Relaxed structures: WMoO6

A uniaxial stress strained WMoO6 along [100]. Positive strain is tensile. The atoms and the rest of the lattice relaxed, so that the only stress is the imposed one.

WMoO6 (P4/n), -0.75% uniaxial strain along [100], relaxed in PBE (VASP):
{"group": "P2/c", "cell": {"a": 5.24, "b": 8.169, "c": 7.437, "beta": 134.79}, "sites": [["Mo", "2f", 0.5, 0.2103, 0.25], ["O", "2f", 0.5, 0.0008, 0.75], ["O", "2f", 0.5, 0.498, 0.25], ["O", "4g", 0.0009, 0.2481, 0.9614], ["O", "4g", 0.4219, 0.2485, 0.4603], ["W", "2f", 0.5, 0.288, 0.75]]}

WMoO6 (P4/n), -1.5% uniaxial strain along [100], relaxed in PBE (VASP):
{"group": "P2/c", "cell": {"a": 5.2, "b": 8.185, "c": 7.407, "beta": 134.58}, "sites": [["Mo", "2f", 0.5, 0.2097, 0.25], ["O", "2f", 0.5, 0.001, 0.75], ["O", "2f", 0.5, 0.4979, 0.25], ["O", "4g", 0.001, 0.2479, 0.9568], ["O", "4g", 0.4127, 0.2487, 0.4557], ["W", "2f", 0.5, 0.2886, 0.75]]}

WMoO6 (P4/n), -2.25% uniaxial strain along [100], relaxed in PBE (VASP):
{"group": "P2/c", "cell": {"a": 5.161, "b": 8.202, "c": 7.38, "beta": 134.35}, "sites": [["Mo", "2f", 0.5, 0.209, 0.25], ["O", "2f", 0.5, 0.0011, 0.75], ["O", "2f", 0.5, 0.4978, 0.25], ["O", "4g", 0.0012, 0.2476, 0.9535], ["O", "4g", 0.4058, 0.2489, 0.4524], ["W", "2f", 0.5, 0.2893, 0.75]]}

WMoO6 (P4/n), -2.25% uniaxial strain along [100], other dimensions held, relaxed in PBE (VASP):
{"group": "P2/c", "cell": {"a": 5.161, "b": 8.154, "c": 7.383, "beta": 134.35}, "sites": [["Mo", "2f", 0.5, 0.2097, 0.25], ["O", "2f", 0.5, 0.0019, 0.75], ["O", "2f", 0.5, 0.497, 0.25], ["O", "4g", 0.0013, 0.2476, 0.953], ["O", "4g", 0.4048, 0.249, 0.4519], ["W", "2f", 0.5, 0.2886, 0.75]]}
